Relaxed structures: Hf3Cu2Zn9

One point defect at a time was put into Hf3Cu2Zn9: Zn-on-Hf antisite (18-fold site); O interstitial. The perfect cell has 28 atoms. Its lattice was held, and the atoms relaxed.

Hf3Cu2Zn9 (C2/m), relaxed in r2SCAN:
{"group": "C2/m", "cell": {"a": 12.25, "b": 8.892, "c": 4.132, "beta": 109.71}, "sites": [["Cu", "4h", 0, 0.3423, 0.5], ["Hf", "2a", 0, 0, 0], ["Hf", "4i", 0.2109, 0.5, 0.7108], ["Zn", "2b", 0, 0.5, 0], ["Zn", "8j", 0.1401, 0.2814, 0.1399], ["Zn", "8j", 0.145, 0.1359, 0.6448]]}

Hf3Cu2Zn9 (C2/m), relaxed in PBEsol:
{"group": "C2/m", "cell": {"a": 12.231, "b": 8.777, "c": 4.125, "beta": 109.71}, "sites": [["Cu", "4h", 0, 0.3431, 0.5], ["Hf", "2a", 0, 0, 0], ["Hf", "4i", 0.2113, 0.5, 0.7112], ["Zn", "2b", 0, 0.5, 0], ["Zn", "8j", 0.1403, 0.2819, 0.1401], ["Zn", "8j", 0.1453, 0.1363, 0.645]]}

A neutral Zn-on-Hf antisite (18-fold site) in Hf3Cu2Zn9 (C2/m), 28-atom cell, relaxed in r2SCAN:
{"group": "C2/m", "cell": {"a": 12.25, "b": 8.892, "c": 8.265, "beta": 109.71}, "sites": [["Cu", "8j", 0.0005, 0.3457, 0.2551], ["Hf", "2c", 0, 0, 0.5], ["Hf", "4i", 0.2099, 0.5, 0.8548], ["Hf", "4i", 0.2118, 0.5, 0.3559], ["Zn", "2a", 0, 0, 0], ["Zn", "2b", 0, 0.5, 0], ["Zn", "2d", 0, 0.5, 0.5], ["Zn", "8j", 0.1388, 0.2846, 0.0694], ["Zn", "8j", 0.14, 0.2812, 0.5714], ["Zn", "8j", 0.1406, 0.1361, 0.8234], ["Zn", "8j", 0.1443, 0.1368, 0.3209]]}

A neutral Zn-on-Hf antisite (18-fold site) in Hf3Cu2Zn9 (C2/m), 28-atom cell, relaxed in PBEsol:
{"group": "C2/m", "cell": {"a": 12.231, "b": 8.777, "c": 8.251, "beta": 109.71}, "sites": [["Cu", "8j", 0.0002, 0.3456, 0.255], ["Hf", "2c", 0, 0, 0.5], ["Hf", "4i", 0.2101, 0.5, 0.8555], ["Hf", "4i", 0.2116, 0.5, 0.3553], ["Zn", "2a", 0, 0, 0], ["Zn", "2b", 0, 0.5, 0], ["Zn", "2d", 0, 0.5, 0.5], ["Zn", "8j", 0.1374, 0.2838, 0.0687], ["Zn", "8j", 0.1401, 0.2819, 0.571], ["Zn", "8j", 0.1426, 0.1368, 0.8235], ["Zn", "8j", 0.1449, 0.137, 0.3217]]}

A neutral O interstitial in Hf3Cu2Zn9 (C2/m), 28-atom cell, relaxed in r2SCAN:
29
Lattice="-2.0662 4.446 5.7661 -2.0662 -4.446 5.7661 8.2646 0 0" pbc="T T T"
Hf 0.127 0 0.049
Hf 4.007 0 0.02
Zn 6.195 -1.225 1.677
Zn 6.195 1.225 1.677
Zn 2.071 -1.225 1.783
Zn 2.071 1.225 1.783
Hf -0.056 0 3.331
Hf 4.175 0 3.311
Zn 2.084 -2.045 4.14
Zn 6.18 -1.941 4.147
Zn 6.18 1.941 4.147
Zn 2.084 2.045 4.14
Zn 4.158 -3.247 4.46
Zn 4.158 3.247 4.46
Zn 2.006 0 5.419
Cu -0.003 -1.471 5.753
Cu 4.141 -1.278 5.797
Zn -1.991 0 5.775
Cu 4.141 1.278 5.797
Cu -0.003 1.471 5.753
Zn 2.068 -1.989 7.138
Zn 2.068 1.989 7.138
Zn -2.068 -1.957 7.36
Zn -2.068 1.957 7.36
O 2.058 0 8.096
Hf 0.001 0 8.203
Hf 4.119 0 8.228
Zn -2.091 -1.211 9.806
Zn -2.091 1.211 9.806

A neutral O interstitial in Hf3Cu2Zn9 (C2/m), 28-atom cell, relaxed in PBEsol:
29
Lattice="-2.0627 4.3886 5.757 -2.0627 -4.3886 5.757 8.2506 0 0" pbc="T T T"
Hf 0.124 0 0.048
Hf 4.003 0 0.016
Zn 6.187 -1.208 1.674
Zn 6.187 1.208 1.674
Zn 2.065 -1.209 1.772
Zn 2.065 1.209 1.772
Hf -0.046 0 3.324
Hf 4.16 0 3.305
Zn 2.082 -2.016 4.123
Zn 6.169 -1.909 4.133
Zn 6.169 1.909 4.133
Zn 2.082 2.016 4.123
Zn 4.152 -3.201 4.435
Zn 4.152 3.201 4.435
Zn 2.006 0 5.426
Cu 0 -1.445 5.745
Cu 0 1.445 5.745
Cu 4.132 -1.262 5.794
Zn -1.991 0 5.762
Cu 4.132 1.262 5.794
Zn 2.066 -1.966 7.15
Zn 2.066 1.966 7.15
Zn -2.066 -1.926 7.352
Zn -2.066 1.926 7.352
O 2.053 0 8.089
Hf -0.003 0 8.192
Hf 4.114 0 8.222
Zn -2.088 -1.198 9.79
Zn -2.088 1.198 9.79
